AgAu2PdIn2 (P3m1)

AgAu2PdIn2 was modelled from NiAu2CuIn2 (P3m1; itself made from Cu2In by substitution) by replacing Ni by Ag, then replacing Cu by Pd.

Method
VASP relaxed the cell in r2SCAN, with PBE PAW potentials (Pd, Ag, In_d, Au), a 500 eV cutoff, Gaussian smearing of 0.1 eV. A copy was also relaxed with PBEsol (VASP) and the machine-learned potential MACE-MPA-0.

Computing times, on virtual CPUs of a shared Intel Xeon server
Method | k-points | One run
r2SCAN (VASP) | 9×9×7 | not given
r2SCAN (GPAW) | 9×9×7 | 2 min on 8 CPUs
PBEsol (VASP) | 9×9×7 | not given
TM (VASP) | 9×9×7 | not given
LAK (VASP) | 9×9×7 | not given
MACE-MPA-0 | n/a | under 1 s on 1 CPU
One run is the wall time to compute the 6-atom cell from scratch, at fixed geometry with those k-points, plus any analysis of its bands, orbitals and charges, which differs between methods.

A machine-learned potential finds that this structure, once disturbed, distorts and gains at least 22 meV per atom. The density of states is a broadened average over interpolated bands, and can be 20% or more from the value at the Fermi level itself.

Structure
The crystal is trigonal, P3m1 (No. 156), with a = 4.631 Å, c = 5.889 Å. Its sites are Ag 1b (1/3, 2/3, 0.812); Pd 1a (0, 0, 0.516); In 1c (2/3, 1/3, 0.675), 1b (1/3, 2/3, 0.317); Au 1a (0, 0, 0.004), 1c (2/3, 1/3, 0.176).

Stability
At 0 K, MACE-MPA-0 finds almost no stiffness against one strain.

Properties
Formation energy (eV/atom): r2SCAN gives −0.228, PBEsol gives −0.219, MACE-MPA-0 gives −0.204
Volume per atom (Å³): r2SCAN gives 18.23, PBEsol gives 17.70, MACE-MPA-0 gives 18.70
Density of states at E_F (states/eV per atom): r2SCAN gives 0.25, PBEsol gives 0.27

It has no band gap in r2SCAN.